Sr2PtCd (R3m)

Sr2PtCd was modelled from Sr2PtZn (R3m) by replacing Zn by Cd.

Structure relaxed by r2SCAN in our DFT code. Relaxed separately: the hybrid HSE06 (our DFT code), PBEsol (our DFT code) and the machine-learned potential PET-MAD-S 1.6.

Computing times, on virtual CPUs of a shared AMD EPYC server
Method | k-points | One run
r2SCAN (our DFT code) | 10×10×10 | 2.4 min on 1 CPU
r2SCAN (VASP) | 10×10×10 | not given
PBEsol (our DFT code) | 10×10×10 | 65 s on 1 CPU
r2SCAN+SOC (our DFT code) | 10×10×10 | 3.2 min on 2 CPUs
rMS-RPBEl (VASP) | 10×10×10 | not given
HSE06 (our DFT code) | 8×8×8 | 86 s on 8 CPUs
PET-MAD-S 1.6 | n/a | under 1 s on 1 CPU
One run is the wall time to compute the 4-atom cell from scratch, at fixed geometry with those k-points, plus any analysis of its bands, orbitals and charges, which differs between methods.

The Fermi velocity is from interpolated bands, which at times puts it 10 to 20% too low. HSE06 tends to make a metal's bands too wide and its moments too large, so a GGA is often nearer to measurement. The density of states is a broadened average over interpolated bands, and can be 20% or more from the value at the Fermi level itself.

Property | r2SCAN | HSE06 | PBEsol | PET-MAD-S 1.6
Formation energy (eV/atom) | −0.558 | −0.538 | −0.468 | −0.567
Volume per atom (Å³) | 36.30 | 36.79 | 34.76 | 36.39
Bulk modulus (GPa) | n/a | n/a | n/a | 35
Density of states at E_F (states/eV per atom) | 0.57 | 0.52 | 0.61 | n/a
Highest phonon at Γ (cm⁻¹) | n/a | n/a | 168 | 165
Mean Fermi velocity (10⁵ m/s) | 4.8 | 5.4 | 4.4 | n/a

It has no band gap in r2SCAN. It has none in HSE06 either. With 13×13×13 k-points in place of 10×10×10, r2SCAN gives a mean Fermi velocity of 5.4 × 10⁵ m/s.

At 0 K, PBEsol finds no imaginary vibration at the zone centre.

The crystal is trigonal (R3m). Its primitive cell in extended XYZ format, in Å:
4
Lattice="-4.67 0 0 2.335 -4.0444 0 2.335 1.3481 7.6868" pbc="T T T"
Cd 0 0 5.703
Sr 0 -2.696 7.663
Sr 0 -2.696 3.759
Pt 2.335 -1.348 5.731